Ge5SiC4 (R3m)

The starting structure is that of Ge (Fd-3m), with 1/10 of the Ge replaced by Si and 2/5 of the Ge replaced by C in one ordered arrangement.

We optimised the atoms and lattice with plane-wave r2SCAN+rVV10 in VASP, keeping the symmetry. For comparison we relaxed it with rev-vdW-DF2 (VASP).

Computing times, on virtual CPUs of a shared AMD EPYC server
Method | k-points | One run
r2SCAN+rVV10 (VASP) | 11×11×11 | 4.8 min on 16 CPUs
rev-vdW-DF2 (VASP) | 11×11×11 | 2.6 min on 12 CPUs
MS-PBEl (VASP) | 11×11×11 | 5.5 min on 8 CPUs
One run is the wall time to compute the 10-atom cell from scratch, at fixed geometry with those k-points, plus any analysis of its bands, orbitals and charges, which differs between methods.

A machine-learned potential finds that this structure, once disturbed, distorts and gains at least 29 meV per atom. The formation energy's elemental references include diamond-cubic C. The density of states is a broadened average over interpolated bands, and can be 20% or more from the value at the Fermi level itself.

The crystal is trigonal (R3m). Its primitive cell in extended XYZ format, in Å:
10
Lattice="-2.9005 0 0 1.4502 -2.5119 0 1.4502 0.8373 18.746" pbc="T T T"
C 0 -1.675 6.188
C 0 -1.675 7.688
C 0 0 10.293
C 1.45 -0.837 10.776
Si 0 0 8.416
Ge 0 -1.675 18.443
Ge -1.45 -0.837 2.728
Ge -1.45 -0.837 5.234
Ge 1.45 -0.837 12.859
Ge 0 -1.675 15.792

Property | r2SCAN+rVV10 | rev-vdW-DF2
Formation energy (eV/atom) | 0.590 | 0.528
Volume per atom (Å³) | 13.66 | 13.87
Density of states at E_F (states/eV per atom) | 0.28 | 0.29

It has no band gap in r2SCAN+rVV10, and the states at the Fermi level are mainly Ge p.

In r2SCAN+rVV10 it is unstable against its elements.